Relaxed structures: Cu3Al

In Cu3Al, every Cu atom was replaced by Ru or Ag. Each began in the structure of Cu3Al, and the atoms and the lattice relaxed within its symmetry.

Ru3Al (Fm-3m), spin-polarized, relaxed in PBEsol (our DFT code):
{"group": "Fm-3m", "cell": {"a": 6.014}, "sites": [["Al", "4a", 0, 0, 0], ["Ru", "4b", 0, 0, 0.5], ["Ru", "8c", 0.25, 0.25, 0.25]]}

Ru3Al (Fm-3m), spin-polarized, relaxed in PBE (GPAW):
{"group": "Fm-3m", "cell": {"a": 6.08}, "sites": [["Al", "4a", 0, 0, 0], ["Ru", "4b", 0, 0, 0.5], ["Ru", "8c", 0.25, 0.25, 0.25]]}

Ru3Al (Fm-3m), held on the lattice of Cu3Al, spin-polarized, relaxed in PBEsol (our DFT code):
{"group": "Fm-3m", "cell": {"a": 5.767}, "sites": [["Al", "4a", 0, 0, 0], ["Ru", "4b", 0, 0, 0.5], ["Ru", "8c", 0.25, 0.25, 0.25]]}

Ru3Al (Fm-3m), held on the lattice of Cu3Al, spin-polarized, relaxed in PBE (GPAW) (doubtful):
{"group": "Fm-3m", "cell": {"a": 5.871}, "sites": [["Al", "4a", 0, 0, 0], ["Ru", "4b", 0, 0, 0.5], ["Ru", "8c", 0.25, 0.25, 0.25]]}

Ru3Al (Fm-3m), held on the lattice of Cu3Al, spin-polarized, relaxed in r2SCAN (our DFT code) (doubtful):
{"group": "Fm-3m", "cell": {"a": 5.782}, "sites": [["Al", "4a", 0, 0, 0], ["Ru", "4b", 0, 0, 0.5], ["Ru", "8c", 0.25, 0.25, 0.25]]}
